AuCuAgS2 (Pmmn)

AuCuAgS2 was modelled from AuAg2S2 (I4/mmm) by making a 2 + 2 superlattice of Ag and Cu (100) planes (on the ordered crystal's own axes).

Quantum ESPRESSO relaxed the cell in PBEsol, with GBRV 1.5 ultrasoft PBEsol pseudopotentials, cutoffs of 50 Ry for the orbitals and 400 Ry for the density, and Gaussian smearing of 0.1 eV. A copy was also relaxed with the machine-learned potential PET-OMat-S and r2SCAN (VASP).

Computing times, on virtual CPUs of a shared Intel Xeon server
Method | k-points | One run
PBEsol (Quantum ESPRESSO) | 9×5×2 | 6.7 min on 16 CPUs
r2SCAN (VASP) | 9×5×2 | not given
PET-OMat-S | n/a | under 1 s on 1 CPU
One run is the wall time to compute the 20-atom cell from scratch, at fixed geometry with those k-points, plus any analysis of its bands, orbitals and charges, which differs between methods.

The formation energy's elemental references include the S8 molecule. The density of states is a broadened average over interpolated bands, and can be 20% or more from the value at the Fermi level itself. A review of the runs doubts the density of states and volume per atom from r2SCAN (VASP), as this method may have relaxed the cell to another structure than the given one.

The crystal is orthorhombic (Pmmn). Its primitive cell in POSCAR format:
AuCuAgS2
1.0
0 3.3352 0
0 0 7.0926
14.9042 0 0
S Cu Ag Au
8 4 4 4
Direct
0 0.0371 0.843
0 0.4818 0.8434
0.5 0.2129 0.343
0.5 0.7682 0.3434
0 0.0371 0.157
0 0.4818 0.1566
0.5 0.2129 0.657
0.5 0.7682 0.6566
0 0.9892 0.6623
0.5 0.2608 0.1623
0 0.9892 0.3377
0.5 0.2608 0.8377
0 0.493 0.6068
0.5 0.757 0.1068
0 0.493 0.3932
0.5 0.757 0.8932
0 0.0198 0
0 0.4866 0
0.5 0.2302 0.5
0.5 0.7634 0.5

At 0 K, PET-OMat-S finds almost no stiffness against one strain.

Property | PBEsol | PET-OMat-S | r2SCAN
Formation energy (eV/atom) | −0.059 | −0.064 | −0.142
Volume per atom (Å³) | 17.63 | 19.44 | 18.96
Density of states within 0.4 eV of E_F (states/eV per atom) | 0.28 | n/a | 0.21

It has no band gap in PBEsol, and the states at the Fermi level are mainly S p and Cu d.